Monoclinic Li2AgCu2Cl5 from first principles

This crystal was modelled from Ag3Cu2Cl5 (C2/m; itself made from AgCl by substitution) by replacing 66.7% of the Ag by Li in an ordered pattern.

PBEsol: plane-wave DFT (VASP), gave the structure
MACE-MPA-0: machine-learned potential, relaxed for itself

Computing times, on virtual CPUs of a shared server
Method | k-points | One run
PBEsol (VASP) | 7×7×7 | 2.5 min on 6 CPUs
MACE-MPA-0 | n/a | under 1 s on 1 CPU
One run is the wall time to compute the 10-atom cell from scratch, at fixed geometry with those k-points, plus any analysis of its bands, orbitals and charges, which differs between methods.

In PBEsol, the valence edge lies off the points of symmetry and was only roughly located, which at times puts the hole mass 10% or more off.

data_Li2AgCu2Cl5
_symmetry_space_group_name_H-M 'C2/m'
_symmetry_Int_Tables_number 12
_cell_length_a 13.095
_cell_length_b 4.032
_cell_length_c 9.187
_cell_angle_alpha 90
_cell_angle_beta 121.73
_cell_angle_gamma 90
loop_
_atom_site_label
_atom_site_fract_x
_atom_site_fract_y
_atom_site_fract_z
Cl1 0.2715 0 0.676
Cl2 0.0571 0 0.8681
Cl3 0 0.5 0.5
Cu1 0.091 0 0.6538
Li1 0.1456 0 0.3594
Ag1 0 0.5 0

Li has 4 Cl at 2.36 to 2.48 Å; Ag has 6 Cl at 2.65 to 2.91 Å.

Property | Method and value
Band gap (eV) | PBEsol gives 1.07
Formation energy (eV/atom) | PBEsol gives −0.955, MACE-MPA-0 gives −1.048
Volume per atom (Å³) | PBEsol gives 20.63, MACE-MPA-0 gives 23.85
Harmonic-mean electron mass (m_e) | PBEsol gives 0.351
Harmonic-mean hole mass (m_e) | PBEsol gives 2.56

In PBEsol the gap is nearly direct; the valence edge is mainly Cu d. mBJ in the program VASP has no result, as it failed a test of convergence.

At 0 K, local-orbital PBE in the program SIESTA finds a vibration that is very soft or unstable.